Relaxed structures: ScZrTaO6

Shear strain was applied to ScZrTaO6 between [001] and [110]. The strain is the decrease of the right angle between them, in hundredths of a radian. Only the atoms relaxed in the strained cells.

ScZrTaO6 (P42nm), relaxed in r2SCAN (VASP):
{"group": "P4_2nm", "cell": {"a": 4.806, "c": 9.537}, "sites": [["O", "4c", 0.1905, 0.1905, 0.5088], ["O", "4c", 0.1921, 0.1921, 0.8251], ["O", "4c", 0.205, 0.205, 0.1692], ["Sc", "2a", 0, 0, 0.0002], ["Ta", "2a", 0, 0, 0.6673], ["Zr", "2a", 0, 0, 0.3332]]}

ScZrTaO6 (P42nm), relaxed in PBEsol (GPAW):
{"group": "P4_2nm", "cell": {"a": 4.788, "c": 9.475}, "sites": [["O", "4c", 0.1911, 0.1911, 0.5081], ["O", "4c", 0.1926, 0.1926, 0.8259], ["O", "4c", 0.204, 0.204, 0.1691], ["Sc", "2a", 0, 0, 0.0001], ["Ta", "2a", 0, 0, 0.6673], ["Zr", "2a", 0, 0, 0.3333]]}

ScZrTaO6 (P42nm), +0.75% shear strain between [001] and [110], relaxed in r2SCAN (VASP):
{"group": "Cm", "cell": {"a": 6.797, "b": 6.797, "c": 9.537, "beta": 90.43}, "sites": [["O", "2a", 0.1904, 0, 0.5096], ["O", "2a", 0.1922, 0, 0.8257], ["O", "2a", 0.2049, 0, 0.1696], ["O", "2a", 0.2949, 0.5, 0.1689], ["O", "2a", 0.308, 0.5, 0.8245], ["O", "2a", 0.3095, 0.5, 0.508], ["O", "4b", 0.0005, 0.3079, 0.3251], ["O", "4b", 0.4995, 0.1905, 0.0088], ["O", "4b", 0.4998, 0.205, 0.6692], ["Sc", "2a", 0.0001, 0.5, 0.5002], ["Sc", "2a", 0.5, 0.5, 0.0002], ["Ta", "2a", 0.4998, 0.5, 0.6673], ["Ta", "2a", 0.5, 0, 0.1673], ["Zr", "2a", 0.0004, 0, 0.3332], ["Zr", "2a", 0.5, 0, 0.8332]]}

ScZrTaO6 (P42nm), +0.75% shear strain between [001] and [110], relaxed in PBEsol (GPAW):
{"group": "Cm", "cell": {"a": 6.772, "b": 6.772, "c": 9.475, "beta": 90.43}, "sites": [["O", "2a", 0.1911, 0, 0.509], ["O", "2a", 0.1926, 0, 0.8266], ["O", "2a", 0.2039, 0, 0.1695], ["O", "2a", 0.296, 0.5, 0.1688], ["O", "2a", 0.3074, 0.5, 0.8253], ["O", "2a", 0.3089, 0.5, 0.5073], ["O", "4b", 0.0005, 0.3074, 0.3259], ["O", "4b", 0.4996, 0.1911, 0.0081], ["O", "4b", 0.4998, 0.204, 0.6691], ["Sc", "2a", 0.0001, 0.5, 0.5001], ["Sc", "2a", 0.5, 0.5, 0.0001], ["Ta", "2a", 0, 0.5, 0.1673], ["Ta", "2a", 0.4998, 0.5, 0.6673], ["Zr", "2a", 0.0005, 0, 0.3333], ["Zr", "2a", 0.5, 0, 0.8333]]}

ScZrTaO6 (P42nm), +1.5% shear strain between [001] and [110], relaxed in r2SCAN (VASP):
{"group": "Cm", "cell": {"a": 6.797, "b": 6.797, "c": 9.538, "beta": 90.86}, "sites": [["O", "2a", 0.1904, 0, 0.5105], ["O", "2a", 0.1922, 0, 0.8263], ["O", "2a", 0.2049, 0, 0.1699], ["O", "2a", 0.2949, 0.5, 0.1686], ["O", "2a", 0.308, 0.5, 0.8239], ["O", "2a", 0.3095, 0.5, 0.5072], ["O", "4b", 0.001, 0.3079, 0.3251], ["O", "4b", 0.4991, 0.1905, 0.0088], ["O", "4b", 0.4997, 0.205, 0.6692], ["Sc", "2a", 0.0001, 0.5, 0.5002], ["Sc", "2a", 0.5, 0.5, 0.0002], ["Ta", "2a", 0, 0.5, 0.1673], ["Ta", "2a", 0.4995, 0.5, 0.6673], ["Zr", "2a", 0.0009, 0, 0.3332], ["Zr", "2a", 0.5, 0, 0.8332]]}

ScZrTaO6 (P42nm), +1.5% shear strain between [001] and [110], relaxed in PBEsol (GPAW):
{"group": "Cm", "cell": {"a": 6.772, "b": 6.772, "c": 9.475, "beta": 90.86}, "sites": [["O", "2a", 0.1911, 0, 0.5099], ["O", "2a", 0.1927, 0, 0.8272], ["O", "2a", 0.2039, 0, 0.1699], ["O", "2a", 0.2959, 0.5, 0.1684], ["O", "2a", 0.3074, 0.5, 0.8246], ["O", "2a", 0.3088, 0.5, 0.5064], ["O", "4b", 0.0011, 0.3074, 0.3259], ["O", "4b", 0.4991, 0.1911, 0.0081], ["O", "4b", 0.4996, 0.204, 0.6691], ["Sc", "2a", 0.0002, 0.5, 0.5001], ["Sc", "2a", 0.5, 0.5, 0.0001], ["Ta", "2a", 0.0001, 0.5, 0.1673], ["Ta", "2a", 0.4995, 0.5, 0.6673], ["Zr", "2a", 0.001, 0, 0.3333], ["Zr", "2a", 0.4999, 0, 0.8333]]}

ScZrTaO6 (P42nm), +2.25% shear strain between [001] and [110], relaxed in r2SCAN (VASP):
{"group": "Cm", "cell": {"a": 6.798, "b": 6.797, "c": 9.538, "beta": 91.29}, "sites": [["O", "2a", 0.1906, 0, 0.4937], ["O", "2a", 0.192, 0, 0.1767], ["O", "2a", 0.2052, 0, 0.8318], ["O", "2a", 0.2952, 0.5, 0.8297], ["O", "2a", 0.3077, 0.5, 0.1731], ["O", "2a", 0.3096, 0.5, 0.4887], ["O", "4b", 0.0005, 0.295, 0.3308], ["O", "4b", 0.0014, 0.3095, 0.9912], ["O", "4b", 0.4984, 0.1921, 0.6749], ["Sc", "2a", 0, 0, 0.9998], ["Sc", "2a", 0.4998, 0, 0.4997], ["Ta", "2a", 0.0007, 0, 0.3327], ["Ta", "2a", 0.5, 0, 0.8327], ["Zr", "2a", 0, 0.5, 0.1668], ["Zr", "2a", 0.4987, 0.5, 0.6668]]}

ScZrTaO6 (P42nm), +2.25% shear strain between [001] and [110], relaxed in PBEsol (GPAW):
{"group": "Cm", "cell": {"a": 6.772, "b": 6.772, "c": 9.475, "beta": 91.29}, "sites": [["O", "2a", 0.1912, 0, 0.4945], ["O", "2a", 0.1925, 0, 0.176], ["O", "2a", 0.2042, 0, 0.8319], ["O", "2a", 0.2961, 0.5, 0.8298], ["O", "2a", 0.3072, 0.5, 0.1722], ["O", "2a", 0.3089, 0.5, 0.4892], ["O", "4b", 0.0006, 0.296, 0.3309], ["O", "4b", 0.0014, 0.3089, 0.9919], ["O", "4b", 0.4984, 0.1926, 0.674], ["Sc", "2a", 0.0001, 0, 0.9999], ["Sc", "2a", 0.4998, 0, 0.4999], ["Ta", "2a", 0.0008, 0, 0.3327], ["Ta", "2a", 0.4999, 0, 0.8327], ["Zr", "2a", 0.0001, 0.5, 0.1667], ["Zr", "2a", 0.4986, 0.5, 0.6667]]}
